Crystal record: Sn7GeS2Se4Te2 (I4mm)

This crystal was built from Pb4SSe2Te (P4mm; itself made from Pb4SSe3 by substitution) by replacing Pb by Sn, then replacing 12.5% of the Sn by Ge in an ordered pattern.

VASP relaxed the cell in PBEsol, with PBE PAW potentials (S, Ge_d, Se, Sn_d, Te), a 500 eV cutoff, Gaussian smearing of 0.02 eV. A copy was also relaxed with the machine-learned potential PET-OMat-S.

Computing times, on virtual CPUs of a shared Intel Xeon server
Method | k-points | One run
PBEsol (VASP) | 4×4×4 | not given
r2SCAN (GPAW) | 4×4×4 | 26 min on 8 CPUs
rMS-RPBEl (VASP) | 4×4×4 | not given
r2SCANh (VASP) | 2×2×2 | not given
HSE06 (VASP) | 2×2×2 | not given
PET-OMat-S | n/a | under 1 s on 1 CPU
One run is the wall time to compute the 16-atom cell from scratch, at fixed geometry with those k-points, plus any analysis of its bands, orbitals and charges, which differs between methods.

A machine-learned potential finds that this structure, once disturbed, distorts and gains at least 15 meV per atom. The formation energy's elemental references include the S8 molecule.

The crystal is tetragonal (I4mm). Its primitive cell in POSCAR format:
Sn7GeS2Se4Te2
1.0
-4.2161 4.2161 0
-4.2161 -4.2161 0
4.2161 0 12.0705
S Se Te Ge Sn
2 4 2 1 7
Direct
0.2506 0.2506 0.5012
0.7506 0.7506 0.5012
0.1275 0.6275 0.255
0.6275 0.1275 0.255
0.014 0.014 0.028
0.5064 0.5064 0.0128
0.3786 0.8786 0.7572
0.8786 0.3786 0.7572
0.1204 0.1204 0.2408
0.6229 0.6229 0.2457
0.0062 0.5062 0.0124
0.5062 0.0062 0.0124
0.3605 0.3605 0.7209
0.8601 0.8601 0.7202
0.245 0.745 0.4899
0.745 0.245 0.4899

Ge has 5 Se at 2.57 to 2.99 Å.

At 0 K, PET-OMat-S finds it unstable, with imaginary vibration at the zone centre (down to 99i cm⁻¹).

Method | Formation energy (eV/atom) | Volume per atom (Å³)
PBEsol | −0.338 | 26.82
PET-OMat-S | −0.339 | 28.51

It has no band gap in PBEsol.